Relaxed structures: SrAl2ZrO6

In SrAl2ZrO6, every Sr atom was replaced by Mg, Ca or Pb. Each began in the structure of SrAl2ZrO6, and the atoms and the lattice relaxed within its symmetry.

PbAl2ZrO6 (P4/mmm), unstable to distortion according to a learned potential, relaxed in SCAN (VASP):
{"group": "P4/mmm", "cell": {"a": 3.688, "c": 7.444}, "sites": [["Al", "2g", 0, 0, 0.256], ["O", "1a", 0, 0, 0], ["O", "1b", 0, 0, 0.5], ["O", "4i", 0, 0.5, 0.2853], ["Pb", "1c", 0.5, 0.5, 0], ["Zr", "1d", 0.5, 0.5, 0.5]]}

CaAl2ZrO6 (P4/mmm), held on the lattice of SrAl2ZrO6, relaxed in r2SCAN (our DFT code):
{"group": "P4/mmm", "cell": {"a": 3.683, "c": 7.376}, "sites": [["Al", "2g", 0, 0, 0.2515], ["Ca", "1c", 0.5, 0.5, 0], ["O", "1a", 0, 0, 0], ["O", "1b", 0, 0, 0.5], ["O", "4i", 0, 0.5, 0.2787], ["Zr", "1d", 0.5, 0.5, 0.5]]}

CaAl2ZrO6 (P4/mmm), held on the lattice of SrAl2ZrO6, relaxed in SCAN (VASP):
{"group": "P4/mmm", "cell": {"a": 3.678, "c": 7.363}, "sites": [["Al", "2g", 0, 0, 0.2512], ["Ca", "1c", 0.5, 0.5, 0], ["O", "1a", 0, 0, 0], ["O", "1b", 0, 0, 0.5], ["O", "4i", 0, 0.5, 0.2785], ["Zr", "1d", 0.5, 0.5, 0.5]]}
